PbGe4Se3Te2 (R3m)

PbGe4Se3Te2 was derived from SnGe4Se3Te2 (R3m; itself made from GeSe by substitution) by replacing Sn by Pb.

VASP relaxed the cell in PBEsol, with PBE PAW potentials (Ge_d, Se, Te, Pb_d), a 500 eV cutoff, Gaussian smearing of 0.1 eV. That geometry also served for mBJ (VASP). A copy was also relaxed with the machine-learned potential PET-OMAD-S.

Computing times, on virtual CPUs of a shared Intel Xeon server
Method | k-points | One run
PBEsol (VASP) | 9×9×9 | 3 min on 6 CPUs
mBJ (VASP) | 9×9×9 | 49 min on 1 CPU
r2SCANh (VASP) | 5×5×5 | 11 min on 16 CPUs
PET-OMAD-S | n/a | under 1 s on 1 CPU
One run is the wall time to compute the 10-atom cell from scratch, at fixed geometry with those k-points, plus any analysis of its bands, orbitals and charges, which differs between methods.

Spin-orbit coupling is left out of the properties listed below, though the crystal holds Pb and Te.

The crystal is trigonal (R3m). Its primitive cell in extended XYZ format, in Å:
10
Lattice="-2.0436 3.5396 0 2.0436 3.5396 0 2.0436 -1.1799 -17.1061" pbc="T T T"
Ge 0 2.36 -16.882
Ge 0 2.36 -7.154
Ge 2.044 3.54 -10.262
Ge 2.044 1.18 -13.799
Se 2.044 3.54 -5.419
Se 0 4.719 -8.506
Se 2.044 3.54 -15.145
Pb 0 4.719 -3.717
Te 0 2.36 -1.347
Te 0 2.36 -11.853

Property | Method and value
Band gap (eV) | PBEsol gives 0.31, mBJ gives 0.53
Formation energy (eV/atom) | PBEsol gives −0.220, PET-OMAD-S gives −0.222
Volume per atom (Å³) | PBEsol gives 24.75, PET-OMAD-S gives 24.74
Bulk modulus (GPa) | PET-OMAD-S gives 39
Harmonic-mean electron mass (m_e) | mBJ gives 0.246
Harmonic-mean hole mass (m_e) | PBEsol gives 0.12, mBJ gives 0.08

In PBEsol the gap is direct.

At 0 K, PET-OMAD-S finds no imaginary vibration in a supercell of 40 atoms.